Relaxed structures: Zr2TaC2N

One point defect at a time was put into Zr2TaC2N: N vacancy; H interstitial. The perfect cell has 30 atoms. Its lattice was held, and the atoms relaxed.

Zr2TaC2N (I4/mmm), relaxed in PBEsol (VASP):
{"group": "I4/mmm", "cell": {"a": 3.231, "c": 13.654}, "sites": [["C", "4e", 0, 0, 0.3397], ["N", "2a", 0, 0, 0], ["Ta", "2b", 0, 0, 0.5], ["Zr", "4e", 0, 0, 0.1658]]}

A neutral N vacancy in Zr2TaC2N (I4/mmm), 30-atom cell, relaxed in r2SCAN (VASP):
{"group": "I4/m", "cell": {"a": 7.285, "c": 13.734}, "sites": [["C", "4e", 0, 0, 0.3377], ["C", "16i", 0.0995, 0.7001, 0.1591], ["N", "8h", 0.1005, 0.7043, 0.5], ["Ta", "2b", 0, 0, 0.5], ["Ta", "8h", 0.1055, 0.6826, 0], ["Zr", "4e", 0, 0, 0.1662], ["Zr", "16i", 0.1022, 0.6997, 0.3335]]}

A neutral N vacancy in Zr2TaC2N (I4/mmm), 30-atom cell, relaxed in PBEsol (VASP):
{"group": "I4/m", "cell": {"a": 7.224, "c": 13.654}, "sites": [["C", "4e", 0, 0, 0.337], ["C", "16i", 0.0994, 0.7003, 0.1596], ["N", "8h", 0.102, 0.7029, 0.5], ["Ta", "2b", 0, 0, 0.5], ["Ta", "8h", 0.1074, 0.682, 0], ["Zr", "4e", 0, 0, 0.1666], ["Zr", "16i", 0.1023, 0.6996, 0.3335]]}

A neutral H interstitial in Zr2TaC2N (I4/mmm), 30-atom cell, relaxed in r2SCAN (VASP):
{"group": "I-4", "cell": {"a": 7.285, "c": 13.734}, "sites": [["C", "4e", 0, 0, 0.3409], ["C", "8g", 0.1011, 0.6996, 0.1594], ["C", "8g", 0.1039, 0.7074, 0.8443], ["H", "2d", 0, 0.5, 0.75], ["N", "2a", 0, 0, 0], ["N", "8g", 0.0998, 0.7004, 0.5007], ["Ta", "2b", 0, 0, 0.5], ["Ta", "8g", 0.1008, 0.7008, 0.0001], ["Zr", "4e", 0, 0, 0.166], ["Zr", "8g", 0.0995, 0.7004, 0.3339], ["Zr", "8g", 0.0998, 0.6986, 0.6663]]}

A neutral H interstitial in Zr2TaC2N (I4/mmm), 30-atom cell, relaxed in PBEsol (VASP):
{"group": "I-4", "cell": {"a": 7.224, "c": 13.654}, "sites": [["C", "4e", 0, 0, 0.3403], ["C", "8g", 0.1005, 0.6995, 0.1599], ["C", "8g", 0.1031, 0.7059, 0.8429], ["H", "2d", 0, 0.5, 0.75], ["N", "2a", 0, 0, 0], ["N", "8g", 0.1, 0.7006, 0.5004], ["Ta", "2b", 0, 0, 0.5], ["Ta", "8g", 0.1, 0.7004, 0.0002], ["Zr", "4e", 0, 0, 0.166], ["Zr", "8g", 0.0998, 0.7003, 0.3339], ["Zr", "8g", 0.1002, 0.6996, 0.6659]]}
